Relaxed structures: ScGa3O6

Biaxial strain was applied to ScGa3O6 in the (001) plane. Positive strain is tensile. Indices refer to the conventional cell of the ordered crystal (Cm). The atoms and the rest of the lattice relaxed, so that the only stress is the imposed one.

ScGa3O6 (Cm), relaxed in r2SCAN (VASP):
{"group": "Cm", "cell": {"a": 11.17, "b": 3.056, "c": 6.478, "beta": 105.81}, "sites": [["Ga", "2a", 0.1527, 0.5, 0.3266], ["Ga", "2a", 0.3475, 0, 0.652], ["Ga", "2a", 0.3766, 0.5, 0.176], ["O", "2a", 0.0148, 0.5, 0.7889], ["O", "2a", 0.164, 0, 0.5292], ["O", "2a", 0.1962, 0, 0.1535], ["O", "2a", 0.2953, 0.5, 0.8699], ["O", "2a", 0.3437, 0.5, 0.4597], ["O", "2a", 0.4764, 0, 0.2155], ["Sc", "2a", 0.1327, 0, 0.8288]]}

ScGa3O6 (Cm), +1% biaxial strain in the (001) plane, relaxed in r2SCAN (VASP):
{"group": "Cm", "cell": {"a": 11.279, "b": 3.086, "c": 6.444, "beta": 106.29}, "sites": [["Ga", "2a", 0.1535, 0.5, 0.3237], ["Ga", "2a", 0.3472, 0, 0.6515], ["Ga", "2a", 0.3805, 0.5, 0.1779], ["O", "2a", 0.0144, 0.5, 0.7858], ["O", "2a", 0.1664, 0, 0.5305], ["O", "2a", 0.191, 0, 0.1522], ["O", "2a", 0.2956, 0.5, 0.8736], ["O", "2a", 0.3427, 0.5, 0.4574], ["O", "2a", 0.4773, 0, 0.2202], ["Sc", "2a", 0.1314, 0, 0.8273]]}

ScGa3O6 (Cm), +1% biaxial strain in the (001) plane, relaxed in PBEsol (VASP):
{"group": "Cm", "cell": {"a": 11.258, "b": 3.084, "c": 6.427, "beta": 106.27}, "sites": [["Ga", "2a", 0.1536, 0.5, 0.3238], ["Ga", "2a", 0.3472, 0, 0.6537], ["Ga", "2a", 0.3797, 0.5, 0.1775], ["O", "2a", 0.0149, 0.5, 0.7873], ["O", "2a", 0.1655, 0, 0.5302], ["O", "2a", 0.1931, 0, 0.1516], ["O", "2a", 0.2949, 0.5, 0.872], ["O", "2a", 0.3432, 0.5, 0.4589], ["O", "2a", 0.4771, 0, 0.2182], ["Sc", "2a", 0.1307, 0, 0.8268]]}

ScGa3O6 (Cm), +2% biaxial strain in the (001) plane, relaxed in r2SCAN (VASP):
{"group": "Cm", "cell": {"a": 11.391, "b": 3.116, "c": 6.418, "beta": 106.76}, "sites": [["Ga", "2a", 0.1162, 0, 0.8202], ["Ga", "2a", 0.1525, 0.5, 0.3497], ["Ga", "2a", 0.3461, 0, 0.6781], ["O", "2a", 0.022, 0.5, 0.7752], ["O", "2a", 0.1584, 0, 0.5452], ["O", "2a", 0.2043, 0, 0.1228], ["O", "2a", 0.3145, 0.5, 0.849], ["O", "2a", 0.331, 0.5, 0.4677], ["O", "2a", 0.4858, 0, 0.2181], ["Sc", "2a", 0.3694, 0.5, 0.1739]]}

ScGa3O6 (Cm), +2% biaxial strain in the (001) plane, relaxed in PBEsol (VASP):
{"group": "Cm", "cell": {"a": 11.37, "b": 3.115, "c": 6.393, "beta": 106.72}, "sites": [["Ga", "2a", 0.1168, 0, 0.8202], ["Ga", "2a", 0.153, 0.5, 0.3459], ["Ga", "2a", 0.3459, 0, 0.6785], ["O", "2a", 0.022, 0.5, 0.7774], ["O", "2a", 0.1579, 0, 0.5432], ["O", "2a", 0.2042, 0, 0.1251], ["O", "2a", 0.3117, 0.5, 0.8499], ["O", "2a", 0.3322, 0.5, 0.4685], ["O", "2a", 0.4853, 0, 0.2163], ["Sc", "2a", 0.3708, 0.5, 0.1751]]}

ScGa3O6 (Cm), +3% biaxial strain in the (001) plane, relaxed in r2SCAN (VASP):
{"group": "Cm", "cell": {"a": 11.503, "b": 3.147, "c": 6.399, "beta": 107.25}, "sites": [["Ga", "2a", 0.1129, 0, 0.8183], ["Ga", "2a", 0.1522, 0.5, 0.3513], ["Ga", "2a", 0.3459, 0, 0.6797], ["O", "2a", 0.0211, 0.5, 0.7704], ["O", "2a", 0.1596, 0, 0.548], ["O", "2a", 0.2041, 0, 0.1188], ["O", "2a", 0.32, 0.5, 0.8502], ["O", "2a", 0.3284, 0.5, 0.4658], ["O", "2a", 0.486, 0, 0.2224], ["Sc", "2a", 0.37, 0.5, 0.1751]]}

ScGa3O6 (Cm), +3% biaxial strain in the (001) plane, relaxed in PBEsol (VASP):
{"group": "Cm", "cell": {"a": 11.481, "b": 3.145, "c": 6.353, "beta": 107.09}, "sites": [["Ga", "2a", 0.1134, 0, 0.8177], ["Ga", "2a", 0.1533, 0.5, 0.3445], ["Ga", "2a", 0.3454, 0, 0.6803], ["O", "2a", 0.0209, 0.5, 0.773], ["O", "2a", 0.1592, 0, 0.5452], ["O", "2a", 0.2026, 0, 0.1228], ["O", "2a", 0.3161, 0.5, 0.8518], ["O", "2a", 0.3303, 0.5, 0.4671], ["O", "2a", 0.4858, 0, 0.2201], ["Sc", "2a", 0.373, 0.5, 0.1775]]}

ScGa3O6 (Cm), +3% biaxial strain in the (001) plane, other dimensions held, relaxed in r2SCAN (VASP):
{"group": "Cm", "cell": {"a": 11.502, "b": 3.147, "c": 6.491, "beta": 106.24}, "sites": [["Ga", "2a", 0.1525, 0.5, 0.3241], ["Ga", "2a", 0.3535, 0, 0.6223], ["Ga", "2a", 0.389, 0.5, 0.1741], ["O", "2a", 0.0137, 0.5, 0.772], ["O", "2a", 0.169, 0, 0.1548], ["O", "2a", 0.1794, 0, 0.5438], ["O", "2a", 0.2867, 0.5, 0.8976], ["O", "2a", 0.3405, 0.5, 0.4402], ["O", "2a", 0.4784, 0, 0.2352], ["Sc", "2a", 0.1373, 0, 0.8359]]}

ScGa3O6 (Cm), +3% biaxial strain in the (001) plane, other dimensions held, relaxed in PBEsol (VASP):
{"group": "Cm", "cell": {"a": 11.481, "b": 3.145, "c": 6.48, "beta": 106.22}, "sites": [["Ga", "2a", 0.1529, 0.5, 0.3234], ["Ga", "2a", 0.352, 0, 0.6313], ["Ga", "2a", 0.3873, 0.5, 0.1746], ["O", "2a", 0.0145, 0.5, 0.7746], ["O", "2a", 0.1736, 0, 0.1534], ["O", "2a", 0.1768, 0, 0.542], ["O", "2a", 0.2887, 0.5, 0.8915], ["O", "2a", 0.3411, 0.5, 0.4447], ["O", "2a", 0.4781, 0, 0.2311], ["Sc", "2a", 0.135, 0, 0.8334]]}
